Relaxed structures from a DFT study of Sn on Nb's site in LiNbO3 (R3c)

They can include metastable forms and reference structures, such as a clean host or a free molecule. Learned potentials proposed many of the starting structures, and made any amorphous part.

A periodic cell (Li38Nb37O114Sn, charge -2, atomic moments summing to 0.9 μB), relaxed in r2SCAN:
190
Lattice="7.7065 10.3818 4.6279 12.8441 -1.4831 -4.6279 -5.1376 11.8649 -4.6279" pbc="T T T"
O 8.41 8.939 -7.672
O 6.112 10.494 -7.674
O 8.602 11.706 -7.677
Li 5.151 8.88 -6.915
Li 10.288 8.913 -6.914
Li 7.692 13.342 -6.912
Sn 7.711 10.38 -6.309
Nb 10.275 5.94 -6.247
Nb 2.571 10.379 -6.246
Nb 10.273 14.829 -6.246
O 12.162 3.02 -5.368
O 9.283 4.56 -5.366
O 6.804 5.745 -5.365
O 11.951 5.747 -5.364
O 4.43 7.453 -5.367
O 1.577 9.016 -5.369
O 11.884 9.004 -5.367
O -0.897 10.198 -5.363
O 1.882 11.926 -5.366
O 12.172 11.916 -5.369
O 4.148 13.479 -5.368
O 11.96 14.648 -5.365
O 6.806 14.686 -5.356
O 9.593 16.371 -5.367
O 11.853 17.919 -5.369
O 9.589 7.45 -5.346
O 6.658 8.959 -5.347
O 4.23 10.217 -5.348
O 9.467 10.182 -5.345
O 7.001 11.998 -5.347
O 9.304 13.475 -5.345
Li 5.157 11.88 -4.651
Li 10.279 2.972 -4.62
Li 2.579 7.425 -4.614
Li 7.69 7.422 -4.65
Li 12.834 7.415 -4.615
Li 10.281 11.843 -4.647
Li 0.003 11.861 -4.622
Li 7.713 16.305 -4.614
Li 12.842 16.313 -4.622
Nb 5.21 8.904 -3.956
Nb 10.241 8.958 -3.953
Nb 7.683 13.285 -3.962
Nb 10.276 0.007 -3.921
Nb 7.714 4.454 -3.939
Nb 12.87 4.456 -3.948
Nb 0.001 8.881 -3.947
Nb -2.558 13.347 -3.925
Nb 2.577 13.343 -3.938
Nb 12.843 13.348 -3.935
Nb 10.265 17.808 -3.945
Nb 15.417 17.791 -3.928
O 8.593 -0.168 -3.053
O 10.96 1.552 -3.058
O 8.695 3.086 -3.052
O 13.845 3.081 -3.052
O 11.18 4.274 -3.059
O 13.539 5.99 -3.054
O 0.992 7.524 -3.056
O 11.289 7.554 -3.066
O 3.47 8.691 -3.067
O 0.688 10.429 -3.061
O -1.569 11.981 -3.053
O 13.841 11.981 -3.052
O 0.9 13.167 -3.055
O 16.299 13.177 -3.052
O -1.869 14.889 -3.053
O 8.366 14.897 -3.063
O 13.53 14.882 -3.055
O 11.258 16.435 -3.06
O 3.454 17.624 -3.056
O 8.593 17.626 -3.058
O 13.733 17.605 -3.055
O 10.964 19.34 -3.053
O 5.832 1.54 -3.046
O 3.561 3.076 -3.047
O 6.03 4.268 -3.045
O 3.259 5.968 -3.042
O 8.395 5.99 -3.047
O 6.129 7.516 -3.024
O -1.676 8.713 -3.048
O 8.598 8.723 -3.029
O 13.75 8.731 -3.045
O 5.828 10.439 -3.026
O 10.984 10.447 -3.023
O 16.107 10.44 -3.048
O 3.56 11.982 -3.045
O 8.701 11.977 -3.022
O 6.017 13.177 -3.017
O 11.173 13.17 -3.044
O 3.257 14.888 -3.049
O 0.992 16.428 -3.049
O 6.11 16.441 -3.044
O 16.402 16.418 -3.046
Li 7.714 1.49 -2.306
Li 0.012 5.932 -2.308
Li 5.143 5.927 -2.304
Li 15.411 5.938 -2.307
Li 10.289 5.954 -2.336
Li 2.588 10.361 -2.333
Li 7.712 10.38 -2.295
Li 12.851 10.384 -2.302
Li 0.008 14.822 -2.307
Li 5.137 14.829 -2.303
Li 10.253 14.825 -2.334
Li 15.407 14.83 -2.303
Li 7.706 19.272 -2.308
Nb 0.01 2.964 -1.616
Nb 5.143 2.97 -1.619
Nb 10.285 2.99 -1.62
Nb 2.594 7.444 -1.644
Nb 7.706 7.406 -1.61
Nb 12.811 7.424 -1.641
Nb 17.982 7.426 -1.615
Nb 0.014 11.848 -1.619
Nb 5.138 11.876 -1.614
Nb 10.278 11.866 -1.614
Nb 15.416 11.863 -1.619
Nb 2.573 16.31 -1.618
Nb 7.725 16.275 -1.64
Nb 12.829 16.314 -1.62
Nb 5.133 20.762 -1.619
O 1.887 0.06 -0.737
O 4.15 1.602 -0.737
O 1.685 2.794 -0.735
O 6.817 2.791 -0.734
O 4.457 4.508 -0.735
O 9.578 4.524 -0.744
O 6.722 6.041 -0.726
O 1.583 6.067 -0.746
O 11.847 6.052 -0.739
O 4.253 7.234 -0.727
O 9.39 7.247 -0.737
O 14.505 7.233 -0.748
O 1.886 8.962 -0.739
O 7.024 8.95 -0.723
O 12.161 8.961 -0.729
O 17.294 8.961 -0.735
O 4.148 10.498 -0.734
O 9.287 10.498 -0.72
O 14.421 10.503 -0.735
O 19.559 10.501 -0.736
O 1.692 11.693 -0.735
O 6.81 11.685 -0.716
O 11.956 11.693 -0.718
O 17.094 11.69 -0.739
O 4.442 13.406 -0.724
O 9.584 13.405 -0.736
O 14.726 13.398 -0.735
O 1.585 14.947 -0.738
O 6.71 14.946 -0.732
O 11.849 14.933 -0.738
O 4.25 16.137 -0.737
O 9.393 16.135 -0.739
O 1.884 17.849 -0.738
O 7.038 17.84 -0.748
O 4.145 19.393 -0.731
O 1.675 20.582 -0.728
Li 7.707 4.445 0.008
Li 2.574 4.463 -0.001
Li 5.141 8.901 0.006
Li 10.278 8.901 0.01
Li 15.403 8.894 -0.002
Li 2.569 13.349 0.01
Li 7.706 13.346 0.006
Li 12.849 13.347 0.009
Li 5.152 17.791 -0.001
Nb 5.14 5.936 0.704
Nb 10.272 5.933 0.696
Nb 2.577 10.384 0.691
Nb 7.714 10.382 0.696
Nb 12.844 10.385 0.7
Nb 5.14 14.828 0.705
Nb 10.282 14.822 0.692
O 3.466 5.762 1.578
O 5.83 7.472 1.582
O 10.959 7.475 1.576
O 3.564 9.018 1.581
O 8.697 9.011 1.588
O 13.832 9.016 1.576
O 6.034 10.204 1.591
O 11.168 10.205 1.586
O 8.401 11.919 1.585
O 6.127 13.462 1.581
O 8.596 14.645 1.572
O 5.831 16.363 1.575
Li 7.708 7.413 2.329
Li 5.142 11.864 2.323
Li 10.282 11.862 2.326
Li 7.706 10.382 4.616

A periodic cell (Li38Nb37O114Sn, charge +3), relaxed in r2SCAN:
190
Lattice="7.7065 10.3818 4.6279 12.8441 -1.4831 -4.6279 -5.1376 11.8649 -4.6279" pbc="T T T"
O 6.2 10.475 -7.704
O 8.615 11.601 -7.657
Li 5.172 8.917 -6.892
Li 7.724 13.364 -6.916
Li 10.477 8.914 -6.828
Nb 10.271 5.953 -6.228
Nb 2.598 10.372 -6.245
Sn 7.635 10.535 -6.169
Nb 10.234 14.857 -6.215
O 9.251 4.59 -5.391
O 6.788 5.751 -5.369
O 4.434 7.483 -5.355
O 9.588 7.485 -5.369
O 1.591 9.032 -5.373
O 6.681 8.973 -5.396
O 11.889 9.035 -5.365
O 9.442 10.147 -5.436
O -0.871 10.227 -5.398
O 1.875 11.934 -5.363
O 12.182 11.929 -5.355
O 4.132 13.5 -5.377
O 9.265 13.478 -5.363
O 11.93 14.623 -5.373
O 11.847 17.92 -5.358
O 12.17 3.022 -5.345
O 11.938 5.755 -5.345
O 4.245 10.245 -5.35
O 6.907 12.132 -5.333
O 6.795 14.754 -5.336
O 9.582 16.392 -5.341
O -3.44 11.483 -5.087
Li 7.692 7.435 -4.687
Li 10.27 11.845 -4.666
Li 10.261 3.015 -4.624
Li 12.826 7.442 -4.613
Li 2.597 7.452 -4.589
Li -0.024 11.859 -4.616
Li 5.124 11.916 -4.573
Li 12.659 16.234 -4.63
Li 7.72 16.346 -4.597
O -3.516 10.296 -4.229
Nb 15.158 17.552 -4.155
Nb 2.54 13.276 -3.976
Nb 10.274 0.006 -3.915
Nb 7.691 4.471 -3.911
Nb 12.859 4.476 -3.921
Nb 0.027 8.908 -3.92
Nb 5.198 8.92 -3.941
Nb 10.229 8.957 -3.949
Nb 7.681 13.346 -3.906
Nb -2.525 13.381 -3.865
Nb 12.831 13.358 -3.91
Nb 10.261 17.83 -3.925
O 5.828 1.554 -3.052
O 3.586 3.125 -3.066
O 8.706 3.112 -3.063
O 13.856 3.082 -3.064
O 11.17 4.283 -3.051
O 8.395 6.006 -3.05
O 11.28 7.585 -3.059
O 0.711 10.46 -3.062
O 10.947 10.478 -3.062
O -1.526 11.987 -3.064
O 3.29 14.893 -3.081
O 13.518 14.924 -3.073
O 1.014 16.436 -3.066
O 11.259 16.458 -3.06
O 16.379 16.591 -3.066
O 10.959 19.375 -3.052
O 8.606 -0.158 -3.045
O 10.972 1.546 -3.037
O 6.031 4.274 -3.006
O 3.26 5.995 -3.033
O 13.526 6.002 -3.033
O 1.014 7.55 -3.047
O 6.138 7.535 -3.04
O -1.63 8.716 -3.026
O 3.496 8.716 -3.049
O 8.601 8.744 -3.017
O 13.753 8.744 -3.029
O 5.836 10.466 -3.033
O 16.116 10.452 -3.037
O 3.568 11.997 -3.05
O 8.688 12 -3.047
O 13.841 11.999 -3.043
O 0.906 13.206 -3.04
O 6.022 13.204 -2.99
O 11.159 13.198 -3.039
O 16.301 13.198 -3.036
O -1.87 14.877 -3.011
O 8.373 14.937 -3.048
O 6.109 16.458 -3.038
O 8.597 17.631 -3.043
O 3.485 17.698 -2.967
O 13.694 17.667 -3.034
Li 10.287 5.986 -2.404
Li 12.826 10.407 -2.4
Li 7.719 1.531 -2.318
Li 5.134 5.947 -2.31
Li 0.013 5.963 -2.298
Li 15.392 5.955 -2.309
Li 2.602 10.365 -2.314
Li 7.716 10.401 -2.286
Li 5.187 14.81 -2.302
Li 10.253 14.847 -2.334
Li -0.009 14.854 -2.267
Li 15.396 14.893 -2.282
Li 7.81 19.224 -2.278
Nb 15.46 11.948 -1.651
Nb 2.626 16.146 -1.73
Nb 10.309 2.946 -1.637
Nb -0.025 2.983 -1.612
Nb 5.101 2.957 -1.608
Nb 7.68 7.411 -1.617
Nb 12.81 7.437 -1.618
Nb 17.947 7.412 -1.632
Nb 2.586 7.45 -1.611
Nb 0.038 11.874 -1.598
Nb 5.143 11.876 -1.59
Nb 10.276 11.898 -1.611
Nb 7.722 16.322 -1.613
Nb 12.802 16.319 -1.587
O 4.055 1.556 -0.769
O 14.458 10.5 -0.751
O 19.507 10.523 -0.754
O 1.767 17.769 -0.758
O 1.646 2.631 -0.722
O 6.776 2.769 -0.736
O 4.427 4.475 -0.699
O 9.531 4.508 -0.721
O 6.7 6.049 -0.727
O 1.569 6.078 -0.737
O 11.831 6.075 -0.731
O 4.251 7.225 -0.717
O 9.366 7.236 -0.722
O 14.506 7.243 -0.737
O 7.031 8.948 -0.701
O 17.322 8.947 -0.709
O 1.901 8.977 -0.72
O 12.144 8.98 -0.715
O 4.16 10.507 -0.72
O 9.271 10.528 -0.745
O 1.713 11.704 -0.722
O 6.814 11.695 -0.699
O 11.957 11.708 -0.745
O 17.081 11.692 -0.702
O 4.443 13.431 -0.725
O 9.578 13.423 -0.726
O 14.713 13.405 -0.719
O 1.585 14.946 -0.739
O 11.831 14.947 -0.734
O 6.697 14.975 -0.72
O 4.22 16.184 -0.714
O 9.384 16.157 -0.715
O 7.042 17.881 -0.742
O 1.696 20.568 -0.71
O 4.246 19.565 -0.56
Li 10.219 8.908 -0.306
Li 7.607 4.41 -0.099
Li 20.359 8.968 -0.07
Li 2.529 4.469 -0.004
Li 5.137 8.899 -0.015
Li 15.449 8.872 -0.031
Li 2.571 13.341 0.014
Li 7.715 13.359 -0.01
Li 12.818 13.382 0.012
Li 5.221 17.781 0.095
Nb 10.203 5.806 0.606
Nb 13.013 10.427 0.58
Nb 5.114 5.93 0.71
Nb 2.568 10.407 0.712
Nb 7.716 10.399 0.701
Nb 5.158 14.84 0.692
Nb 10.264 14.871 0.704
O 3.456 5.75 1.601
O 11.025 7.443 1.571
O 5.81 7.469 1.592
O 3.577 9.033 1.602
O 8.759 9.029 1.579
O 13.815 9.04 1.582
O 6.064 10.194 1.613
O 11.178 10.353 1.571
O 8.405 11.914 1.604
O 6.128 13.478 1.588
O 8.604 14.647 1.613
O 5.795 16.394 1.573
Li 7.677 7.486 2.022
Li 10.281 12.044 2.203
Li 5.15 11.859 2.324
Nb 10.566 8.925 2.615

A periodic cell (Li16Nb15O48Sn, charge +3), relaxed in r2SCAN:
80
Lattice="-5.1376 -8.8986 0 -10.2753 0 0 -5.1376 -2.9662 -9.2559" pbc="T T T"
Li -7.69 -7.385 -9.226
Nb -17.948 -10.359 -8.554
Nb -12.87 -10.412 -8.553
Nb -10.311 -5.962 -8.555
Nb -15.43 -5.976 -8.528
O -14.577 -10.539 -7.665
O -9.412 -10.386 -7.746
O -12.173 -8.877 -7.693
O -11.985 -6.145 -7.7
O -6.833 -6.12 -7.662
O -9.655 -4.377 -7.695
O -17.296 -8.835 -7.65
O -14.438 -7.309 -7.632
O -9.284 -7.247 -7.609
O -14.807 -4.392 -7.587
O -11.946 -2.865 -7.572
O -6.78 -2.869 -7.572
Li -7.819 -4.503 -7.128
Li -12.927 -4.553 -7.024
Li -15.42 -8.853 -6.896
Li -10.259 -8.79 -6.916
Sn -5.043 -2.784 -6.452
Nb -12.811 -7.482 -6.273
Nb -10.316 -2.898 -6.347
Nb -7.7 -7.424 -6.218
O -11.145 -7.631 -5.39
O -13.424 -5.88 -5.392
O -8.56 -3.086 -5.402
O -16.104 -10.38 -5.302
O -11.001 -10.328 -5.279
O -13.873 -8.727 -5.311
O -8.708 -8.737 -5.326
O -16.321 -7.701 -5.35
O -8.192 -5.751 -5.323
O -11.14 -4.37 -5.311
O -13.738 -3.181 -5.308
Li -15.056 -6.471 -4.839
Li -10.221 -6.08 -4.688
Li -12.83 -10.31 -4.629
Li -2.643 -1.487 -4.564
O -5.52 -4.936 -4.077
Nb -12.667 -4.41 -4.12
Nb -8.004 -4.235 -3.957
Nb -15.462 -8.96 -3.857
Nb -10.345 -8.954 -3.928
O -6.534 -5.59 -3.217
O -9.666 -7.299 -3.085
O -4.466 -4.547 -3.127
O -12.005 -9.068 -3.015
O -6.852 -9.101 -2.999
O -14.794 -7.342 -3.036
O -11.956 -5.78 -2.977
O -9.502 -4.533 -2.986
O -12.222 -2.934 -3.014
O -7.056 -2.894 -3.042
O -9.322 -1.409 -3
O -4.163 -1.325 -2.99
Li -12.891 -7.42 -2.405
Li -5.215 -2.862 -2.277
Li -7.921 -7.605 -2.241
Li -10.372 -2.938 -2.169
Nb -10.351 -5.998 -1.601
Nb -7.739 -1.466 -1.572
Nb -2.608 -1.544 -1.581
Nb -5.111 -6.016 -1.492
O -8.614 -6.169 -0.783
O -8.398 -8.872 -0.688
O -13.558 -8.828 -0.691
O -11.278 -7.356 -0.68
O -6.158 -7.358 -0.728
O -13.697 -6.065 -0.734
O -5.846 -4.467 -0.7
O -10.949 -4.427 -0.686
O -3.611 -2.907 -0.738
O -8.72 -2.825 -0.673
O -11.199 -1.706 -0.712
O -6.052 -1.691 -0.735
Li -10.291 -0.088 -0.118
Li -5.119 -0.086 -0.111
Li -7.752 -4.475 -0.028

A periodic cell (Li16Nb15O48Sn, charge +3), relaxed in HSE06:
80
Lattice="-5.1376 -8.8986 0 -10.2753 0 0 -5.1376 -2.9662 -9.2559" pbc="T T T"
Li -12.787 -7.472 -9.251
Nb -17.62 -10.341 -8.815
Nb -15.326 -5.969 -8.646
Nb -10.298 -5.88 -8.579
Nb -12.846 -10.389 -8.536
O -14.673 -4.397 -7.787
O -14.455 -10.631 -7.658
O -17.363 -8.87 -7.709
O -12.282 -8.838 -7.686
O -9.208 -7.175 -7.706
O -9.658 -4.372 -7.697
O -14.439 -7.233 -7.637
O -11.863 -6.209 -7.63
O -6.737 -6.049 -7.64
O -11.882 -2.768 -7.649
O -6.582 -2.755 -7.624
Li -10.547 -8.35 -7.188
Li -7.788 -4.335 -7.005
Li -15.415 -8.958 -6.91
Li -12.764 -4.437 -6.942
O -9.469 -9.674 -6.379
Nb -7.594 -7.227 -6.413
Sn -5.136 -3.3 -6.293
Nb -12.906 -7.443 -6.189
Nb -10.3 -3.005 -6.213
O -10.518 -10.243 -5.591
O -8.706 -8.936 -5.447
O -16.398 -7.688 -5.365
O -11.216 -7.704 -5.353
O -11.261 -4.327 -5.352
O -13.693 -3.274 -5.352
O -8.633 -3.235 -5.366
O -16.034 -10.376 -5.325
O -13.879 -8.762 -5.326
O -8.4 -6.005 -5.313
O -13.512 -5.949 -5.303
O -6.208 -4.533 -5.276
Li -10.319 -5.963 -4.756
Li -12.806 -1.633 -4.643
Li -15.415 -6.031 -4.548
Li -8.003 -1.537 -4.543
Nb -15.493 -8.903 -3.915
Nb -7.625 -4.455 -3.935
Nb -12.881 -4.449 -3.92
Nb -10.313 -8.838 -3.814
O -7.074 -2.904 -3.087
O -11.962 -9.103 -3.036
O -6.834 -9.128 -3.045
O -14.842 -7.38 -3.048
O -9.578 -7.372 -3.046
O -11.818 -5.78 -3.02
O -4.195 -4.712 -2.982
O -9.363 -4.619 -3.026
O -12.233 -2.929 -3.047
O -9.293 -1.29 -3.004
O -4.205 -1.3 -3.011
O -6.752 -5.76 -2.934
Li -12.916 -7.361 -2.584
Li -10.331 -2.881 -2.446
Li -7.688 -7.438 -2.27
Li -5.134 -2.987 -2.324
Nb -10.164 -5.768 -1.738
Nb -5.163 -5.957 -1.571
Nb -7.739 -1.457 -1.597
Nb -2.588 -1.506 -1.615
O -11.123 -7.323 -0.755
O -3.606 -2.803 -0.752
O -11.214 -1.757 -0.762
O -8.29 -8.878 -0.692
O -6.128 -7.28 -0.688
O -8.646 -6.166 -0.727
O -10.932 -4.441 -0.677
O -5.761 -4.441 -0.683
O -8.698 -2.843 -0.736
O -6.101 -1.7 -0.728
O -13.493 -8.877 -0.644
O -13.793 -6.248 -0.646
Li -10.36 -0.093 -0.208
Li -2.671 -4.462 -0.129
Li -4.987 -0.074 -0.003

A periodic cell (Li16Nb15O48Sn, charge +2, net moment 1 μB), relaxed in HSE06:
80
Lattice="-5.1376 -8.8986 0 -10.2753 0 0 -5.1376 -2.9662 -9.2559" pbc="T T T"
Li -7.709 -7.4 -9.235
Li -12.815 -7.343 -9.243
Nb -17.605 -10.324 -8.756
Nb -12.903 -10.31 -8.555
Nb -10.262 -5.969 -8.538
Nb -15.446 -5.919 -8.53
O -14.487 -10.568 -7.654
O -17.288 -8.86 -7.668
O -11.926 -6.178 -7.68
O -6.803 -6.153 -7.674
O -6.847 -2.882 -7.748
O -11.754 -2.812 -7.72
O -12.231 -8.865 -7.613
O -9.278 -7.275 -7.643
O -14.427 -7.201 -7.635
O -14.852 -4.351 -7.618
O -9.676 -4.437 -7.649
O -9.017 -10.666 -7.28
Li -12.802 -4.472 -7.152
Li -7.873 -4.569 -6.993
Li -15.386 -8.867 -6.879
Li -10.373 -8.759 -6.78
Sn -5.528 -3.043 -6.318
Nb -12.87 -7.352 -6.216
Nb -7.709 -7.42 -6.205
Nb -10.281 -2.965 -6.209
O -13.76 -2.366 -6.17
O -13.487 -5.757 -5.363
O -8.64 -3.206 -5.357
O -16.009 -10.326 -5.337
O -11.013 -10.279 -5.338
O -13.863 -8.655 -5.326
O -8.734 -8.706 -5.334
O -16.36 -7.632 -5.316
O -11.253 -7.583 -5.323
O -8.366 -5.914 -5.339
O -11.382 -4.221 -5.332
O -6.158 -4.472 -5.21
Li -10.209 -5.98 -4.711
Li -12.879 -10.346 -4.61
Li -7.593 -10.217 -4.568
Li -15.379 -5.972 -4.597
Nb -15.401 -8.889 -3.9
Nb -10.311 -8.947 -3.909
Nb -7.628 -4.481 -3.904
Nb -12.77 -4.601 -3.81
O -9.41 -4.671 -3.067
O -12.27 -2.941 -3.118
O -4.147 -1.351 -3.055
O -11.929 -9.124 -2.988
O -6.771 -9.134 -3.042
O -14.779 -7.353 -3.012
O -9.65 -7.394 -3.05
O -4.192 -4.667 -3.043
O -7.113 -2.96 -2.991
O -9.266 -1.285 -3.004
O -11.871 -5.876 -2.919
O -6.749 -5.789 -2.925
Li -12.89 -7.509 -2.395
Li -7.715 -7.496 -2.377
Li -10.296 -2.897 -2.36
Li -5.144 -3.004 -2.308
Nb -10.124 -5.838 -1.694
Nb -5.13 -5.968 -1.552
Nb -7.701 -1.476 -1.562
Nb -2.607 -1.498 -1.612
O -8.33 -8.856 -0.763
O -11.225 -1.768 -0.77
O -11.1 -7.313 -0.744
O -8.56 -6.115 -0.723
O -10.885 -4.467 -0.7
O -5.752 -4.432 -0.707
O -8.727 -2.765 -0.675
O -3.583 -2.808 -0.708
O -6.072 -1.728 -0.707
O -13.461 -8.844 -0.645
O -6.078 -7.267 -0.642
O -13.754 -6.204 -0.638
Li -10.313 -0.099 -0.212
Li -5.037 -0.125 -0.008

A periodic cell (Li16Nb15O48Sn, charge +1), relaxed in HSE06:
80
Lattice="-5.1376 -8.8986 0 -10.2753 0 0 -5.1376 -2.9662 -9.2559" pbc="T T T"
Li -12.827 -7.354 -9.249
Li -7.712 -7.405 -9.246
Nb -17.713 -10.341 -8.671
Nb -15.449 -5.95 -8.557
Nb -12.874 -10.32 -8.544
Nb -10.267 -5.951 -8.531
O -17.279 -8.851 -7.666
O -9.287 -7.271 -7.651
O -14.42 -7.23 -7.658
O -6.811 -6.16 -7.693
O -11.928 -6.142 -7.677
O -14.867 -4.406 -7.686
O -11.719 -2.805 -7.732
O -6.777 -2.84 -7.728
O -14.458 -10.573 -7.642
O -12.212 -8.851 -7.625
O -9.641 -4.436 -7.644
O -9.014 -10.686 -7.273
Li -12.886 -4.362 -7.066
Li -7.797 -4.536 -6.965
Li -15.38 -8.871 -6.898
Li -10.297 -8.845 -6.802
Sn -5.394 -3.005 -6.314
Nb -7.712 -7.413 -6.214
Nb -12.86 -7.346 -6.229
Nb -10.283 -2.972 -6.209
O -13.694 -2.565 -6.066
O -16.008 -10.326 -5.35
O -13.501 -5.751 -5.38
O -11.024 -10.245 -5.317
O -8.736 -8.676 -5.324
O -13.861 -8.643 -5.336
O -16.36 -7.622 -5.323
O -11.258 -7.564 -5.323
O -8.359 -5.901 -5.348
O -11.339 -4.244 -5.319
O -8.646 -3.194 -5.338
O -6.18 -4.429 -5.243
Li -7.677 -10.286 -4.677
Li -10.197 -5.976 -4.676
Li -12.887 -10.343 -4.626
Li -15.404 -5.95 -4.616
Nb -10.338 -8.963 -3.926
Nb -15.417 -8.887 -3.906
Nb -7.641 -4.466 -3.912
Nb -12.785 -4.592 -3.836
O -6.785 -9.13 -3.053
O -9.393 -4.693 -3.058
O -12.279 -2.942 -3.131
O -11.945 -9.111 -2.983
O -14.782 -7.362 -3.014
O -9.675 -7.39 -3.036
O -4.201 -4.664 -3.049
O -7.105 -2.949 -2.998
O -9.28 -1.288 -3.018
O -4.166 -1.339 -3.044
O -11.894 -5.861 -2.932
O -6.739 -5.785 -2.945
Li -7.727 -7.484 -2.38
Li -10.299 -2.935 -2.358
Li -12.89 -7.5 -2.335
Li -5.15 -2.996 -2.3
Nb -10.153 -5.89 -1.672
Nb -5.148 -5.961 -1.569
Nb -7.713 -1.481 -1.568
Nb -2.612 -1.496 -1.625
O -11.233 -1.768 -0.789
O -13.479 -8.863 -0.657
O -8.33 -8.863 -0.748
O -11.179 -7.282 -0.715
O -6.099 -7.27 -0.67
O -8.579 -6.126 -0.716
O -10.906 -4.468 -0.732
O -5.764 -4.43 -0.71
O -8.729 -2.792 -0.708
O -3.591 -2.807 -0.722
O -6.079 -1.722 -0.711
O -13.79 -6.205 -0.621
Li -10.32 -0.111 -0.142
Li -5.081 -0.076 -0.014

A periodic cell (Li16Nb15O48Sn, net moment 1 μB), relaxed in HSE06:
80
Lattice="-5.1376 -8.8986 0 -10.2753 0 0 -5.1376 -2.9662 -9.2559" pbc="T T T"
Nb -17.972 -10.372 -8.553
Nb -12.857 -10.389 -8.552
Nb -15.416 -5.976 -8.558
Nb -10.274 -5.911 -8.544
O -14.485 -10.599 -7.667
O -17.35 -8.857 -7.661
O -14.407 -7.277 -7.669
O -9.252 -7.226 -7.676
O -11.897 -6.178 -7.652
O -6.752 -6.15 -7.65
O -14.689 -4.455 -7.712
O -9.642 -4.407 -7.656
O -11.844 -2.784 -7.678
O -6.719 -2.832 -7.689
O -9.354 -10.558 -7.649
O -12.189 -8.898 -7.649
Li -10.237 -8.823 -7.04
Li -15.43 -8.918 -6.946
Li -12.78 -4.462 -6.942
Li -7.708 -4.467 -6.917
Sn -5.103 -3.062 -6.4
Nb -12.867 -7.435 -6.231
Nb -7.729 -7.42 -6.215
Nb -10.28 -2.961 -6.219
O -13.872 -8.74 -5.35
O -8.747 -8.749 -5.364
O -11.209 -7.724 -5.357
O -11.268 -4.288 -5.368
O -11.06 -10.376 -5.26
O -16.065 -10.34 -5.348
O -16.369 -7.633 -5.335
O -13.471 -5.939 -5.338
O -8.371 -5.915 -5.346
O -6.197 -4.346 -5.332
O -13.712 -3.207 -5.317
O -8.662 -3.164 -5.328
Li -12.874 -1.506 -4.683
Li -10.278 -5.888 -4.61
Li -5.156 -5.922 -4.641
Li -7.818 -1.478 -4.589
Nb -15.436 -8.886 -3.909
Nb -10.262 -8.842 -3.865
Nb -12.876 -4.389 -3.941
Nb -7.636 -4.431 -3.941
O -11.813 -5.736 -3.06
O -4.167 -1.321 -3.051
O -11.9 -9.077 -3
O -6.794 -9.11 -3.034
O -14.789 -7.378 -3.029
O -9.594 -7.353 -3.015
O -6.706 -5.758 -3.005
O -9.315 -4.664 -3.039
O -4.201 -4.676 -3.021
O -12.2 -2.918 -3.009
O -7.06 -2.892 -3.039
O -9.28 -1.297 -3.031
Li -10.251 -2.972 -2.363
Li -12.834 -7.364 -2.335
Li -7.69 -7.393 -2.301
Li -5.136 -2.97 -2.312
Nb -10.276 -5.889 -1.639
Nb -5.148 -5.925 -1.597
Nb -7.711 -1.471 -1.592
Nb -2.562 -1.481 -1.598
O -13.486 -8.851 -0.719
O -8.355 -8.856 -0.734
O -11.288 -7.203 -0.734
O -6.15 -7.245 -0.728
O -13.788 -6.141 -0.709
O -8.658 -6.143 -0.703
O -10.918 -4.376 -0.726
O -5.774 -4.402 -0.719
O -8.706 -2.8 -0.738
O -3.581 -2.788 -0.727
O -11.221 -1.688 -0.706
O -6.081 -1.688 -0.7
Li -15.418 -8.89 -0.095
Li -10.288 -8.869 -0.017
Li -7.696 -4.45 -0.033
Li -2.583 -4.446 -0.018

A periodic cell (Li16Nb15O48Sn, charge -1), relaxed in HSE06:
80
Lattice="-5.1376 -8.8986 0 -10.2753 0 0 -5.1376 -2.9662 -9.2559" pbc="T T T"
Nb -17.97 -10.371 -8.553
Nb -12.861 -10.365 -8.554
Nb -15.416 -5.952 -8.553
Nb -10.276 -5.93 -8.53
O -14.49 -10.591 -7.671
O -9.333 -10.562 -7.668
O -17.338 -8.854 -7.671
O -12.219 -8.858 -7.673
O -14.418 -7.254 -7.666
O -9.286 -7.249 -7.655
O -6.776 -6.157 -7.68
O -11.915 -6.139 -7.659
O -14.761 -4.43 -7.678
O -9.633 -4.415 -7.656
O -11.835 -2.784 -7.676
O -6.733 -2.799 -7.678
Li -15.416 -8.902 -6.956
Li -10.297 -8.907 -6.918
Li -7.684 -4.465 -6.933
Li -12.844 -4.418 -6.933
Sn -5.141 -2.967 -6.309
Nb -12.847 -7.403 -6.218
Nb -7.72 -7.418 -6.218
Nb -10.272 -2.972 -6.217
O -8.365 -5.913 -5.356
O -11.251 -4.287 -5.355
O -16.05 -10.342 -5.349
O -10.942 -10.251 -5.316
O -13.852 -8.728 -5.35
O -8.691 -8.737 -5.343
O -16.352 -7.629 -5.341
O -11.222 -7.601 -5.347
O -13.503 -5.91 -5.338
O -6.209 -4.353 -5.322
O -13.681 -3.2 -5.323
O -8.646 -3.154 -5.334
Li -12.828 -10.369 -4.667
Li -5.161 -5.918 -4.661
Li -12.85 -1.503 -4.681
Li -10.278 -5.933 -4.61
Nb -10.309 -8.96 -3.937
Nb -15.415 -8.896 -3.913
Nb -12.885 -4.387 -3.94
Nb -7.638 -4.44 -3.939
O -9.658 -7.388 -3.055
O -11.843 -5.736 -3.053
O -9.324 -4.677 -3.059
O -11.93 -9.102 -3.005
O -6.772 -9.111 -3.03
O -14.776 -7.382 -3.028
O -6.707 -5.776 -3.005
O -4.212 -4.66 -3.017
O -12.197 -2.922 -3.005
O -7.066 -2.925 -3.011
O -9.281 -1.309 -3.027
O -4.143 -1.32 -3.014
Li -12.828 -7.378 -2.348
Li -7.746 -7.411 -2.346
Li -10.259 -3.002 -2.339
Li -5.138 -2.968 -2.301
Nb -10.278 -5.935 -1.675
Nb -5.151 -5.935 -1.597
Nb -7.712 -1.473 -1.595
Nb -2.569 -1.482 -1.597
O -13.49 -8.862 -0.709
O -8.35 -8.865 -0.723
O -6.136 -7.251 -0.717
O -11.292 -7.227 -0.743
O -8.65 -6.166 -0.739
O -13.785 -6.14 -0.718
O -10.886 -4.406 -0.743
O -5.777 -4.411 -0.713
O -8.706 -2.795 -0.723
O -3.576 -2.796 -0.714
O -11.215 -1.689 -0.71
O -6.078 -1.694 -0.706
Li -10.288 -8.875 -0.022
Li -5.152 -8.905 -0.023
Li -12.825 -4.453 -0.031
Li -7.721 -4.458 -0.039
